Ag6InPb (P4/mmm)

Ag6InPb was modelled from Ag6InSn (P4/mmm; itself made from Ag3In by substitution) by replacing Sn by Pb.

How was it computed?
Structure relaxed by PBEsol in the program VASP. Relaxed separately: the machine-learned potential PET-OMAD-S and LAK (VASP).

Computing times, on virtual CPUs of a shared server
Method | k-points | One run
PBEsol (VASP) | 8×8×4 | 2.4 min on 1 CPU
LAK (VASP) | 8×8×4 | 3.3 min on 6 CPUs
PET-OMAD-S | n/a | under 1 s on 1 CPU
One run is the wall time to compute the 8-atom cell from scratch, at fixed geometry with those k-points, plus any analysis of its bands, orbitals and charges, which differs between methods.

The density of states is a broadened average over interpolated bands, and can be 20% or more from the value at the Fermi level itself.

Where are the atoms?
The crystal is tetragonal, P4/mmm (No. 123), with a = 4.190 Å, c = 8.414 Å. Its sites are Ag 1c (1/2, 1/2, 0), 4i (0, 1/2, 0.241), 1d (1/2, 1/2, 1/2); In 1a (0, 0, 0); Pb 1b (0, 0, 1/2).

What does the calculation predict?
Method | Formation energy (eV/atom) | Volume per atom (Å³) | Bulk modulus (GPa) | Density of states at E_F (states/eV per atom)
PBEsol | 0.015 | 18.46 | n/a | 0.29
PET-OMAD-S | 0.024 | 18.53 | 86 | n/a
LAK | n/a | 21.48 | n/a | 0.31

It has no band gap in PBEsol.

What is known of its stability?
At 0 K, PET-OMAD-S finds no imaginary vibration in a supercell of 32 atoms.